BaFeVF7 (C2)

The starting structure is that of BaCuFeF7 (C2), with Cu replaced by V.

VASP relaxed the atoms and the lattice in PBE+U, with PBE PAW potentials (F, V_pv, Fe_pv, Ba_sv_GW), a 520 eV cutoff, Gaussian smearing of 0.05 eV, U = 3.25 eV on V d, U = 5.3 eV on Fe d and 3×3×5 k-points along the computed cell's own vectors. r2SCAN was run once at that geometry, with no U, from the same starting spins. The spins are collinear and spin–orbit coupling is left out, so no moment has an orbital part. An atom's moment is the part within a sphere round it, so the atoms' moments needn't add up to the cell's. In a test, such moments on V to Ni lay typically 0.2 to 0.4 μB from measured ordered moments. In a test, a search of spin orders like the one below ended with antiparallel spins for three in four known antiferromagnets, and with parallel ones for seven in eight ferromagnets.

Computing times, on virtual CPUs of a shared Intel Xeon server
Method | k-points | Work | Runs | Total CPU time
PBE+U (VASP) | 3×3×5 | 1 cell of 20 atoms, relaxed | 7 | 31 h
r2SCAN (VASP) | 3×3×5 | 1 cell of 20 atoms, fixed geometry | 1 | 19 h
A total includes any relaxation, mostly from another method's geometry, and further runs for band edges, spin states, other properties or references, whose cells and meshes can differ.

The PBE+U formation energy is against the pure elements, each relaxed by the same method but with no U on V or Fe. It includes the fitted corrections of Wang et al. (2021) that the Materials Project uses: −0.462 eV for each F, −1.700 eV for each V and −2.256 eV for each Fe. In a test on known compounds, such values lay typically 0.05 eV per atom from measured enthalpies, and over 0.18 in one case of ten. It doesn't show whether the crystal is stable against other compounds.

Property | Method and value
Net spin moment of the 20-atom cell | PBE+U gives 0.00 μB, r2SCAN gives 0.00 μB
Formation energy | PBE+U gives −3.351 eV/atom
Volume | PBE+U gives 14.24 Å³ per atom

In PBE+U the state given has antiparallel spins that cancel, and a gap at the computed k-points. Its spins started with sizes of 3 μB on V and 5 μB on Fe. The crystal was first relaxed from a start with parallel spins, and two other patterns of signs were then tried at that geometry. The lower lay 1 meV per atom of Fe or V below the first state, so it was relaxed in its turn and is the one given. The first had parallel spins, with a net moment of 12.00 μB for this cell. So small a difference leaves the true order open. The relaxation kept the symmetry of the atoms and their starting spins. Any distortions of under 0.02 Å were then averaged out.

The crystal is monoclinic (C2). Its 20-atom cell in POSCAR format:
BaFeVF7
1.0
5.5348 -5.0601 0.0577
5.5348 5.0601 0.0577
-2.7556 0 5.0572
F V Fe Ba
14 2 2 2
Direct
0.672 0.5904 0.2752
0.4096 0.328 0.7248
0.3348 0.4139 0.2268
0.5861 0.6652 0.7732
0.0295 0.4763 0.4857
0.5237 0.9705 0.5143
0.9666 0.5506 0.0387
0.4494 0.0334 0.9613
0.818 0.9207 0.2651
0.0793 0.182 0.7349
0.1804 0.0601 0.2576
0.9399 0.8196 0.7424
0.1924 0.8076 0.5
0.8086 0.1914 0
0.922 0.7016 0.3729
0.2984 0.078 0.6271
0.0827 0.293 0.1303
0.707 0.9173 0.8697
0.6761 0.3239 0.5
0.3238 0.6762 0

Spin moments in μB, in the same order of atoms:
PBE+U: 0.00 0.00 0.03 −0.03 0.02 −0.02 0.02 −0.02 −0.01 0.01 0.01 −0.01 0.00 0.00 1.89 −1.89 3.78 −3.78 0.00 0.00
r2SCAN: 0.01 −0.01 0.06 −0.06 0.03 −0.03 0.03 −0.03 −0.03 0.03 0.02 −0.02 0.00 0.00 1.95 −1.95 3.78 −3.78 0.00 0.00